AuAgO8I2 (R3m)

This crystal was modelled from AuAgO8Br2 (R3m; itself made from AgO4Cl by substitution) by replacing Br by I.

We optimised the atoms and lattice with plane-wave PBE+D3(BJ) in VASP, keeping the symmetry. For comparison we relaxed it with the machine-learned potential MACE-MPA-0+D3(BJ).

Computing times, on virtual CPUs of a shared server
Method | k-points | One run
PBE+D3(BJ) (VASP) | 4×4×4 | 5.3 min on 1 CPU
MACE-MPA-0+D3(BJ) | n/a | under 1 s on 1 CPU
One run is the wall time to compute the 12-atom cell from scratch, at fixed geometry with those k-points, plus any analysis of its bands, orbitals and charges, which differs between methods.

A machine-learned potential finds that this structure, once disturbed, distorts and gains at least 102 meV per atom. The formation energy's elemental references include the I2 molecule.

The crystal is trigonal, R3m (No. 160, hexagonal axes), with a = 6.704 Å, c = 29.283 Å. Its sites are O 9b (0.1514, 0.3028, 0.0042), 3a (0, 0, 0.4180), 9b (0.0413, 0.5207, 0.1685), 3a (0, 0, 0.9216); I 3a (0, 0, 0.9833), 3a (0, 0, 0.4797); Ag 3a (0, 0, 0.8445); Au 3a (0, 0, 0.3348). Ag has 4 O at 2.19 to 2.26 Å; Au has 4 O at 2.11 to 2.43 Å; I has 4 O at 1.81 to 1.86 Å.

Property | PBE+D3(BJ) | MACE-MPA-0+D3(BJ)
Formation energy (eV/atom) | 0.046 | −0.134
Volume per atom (Å³) | 31.66 | 32.65

It has no band gap in PBE+D3(BJ). In GPAW, PBE+D3(BJ) gives a formation energy of 0.251 eV/atom.

At 0 K, MACE-MPA-0+D3(BJ) finds it unstable, with imaginary vibration at the zone centre (down to 120i cm⁻¹). In PBE+D3(BJ) it is unstable against its elements.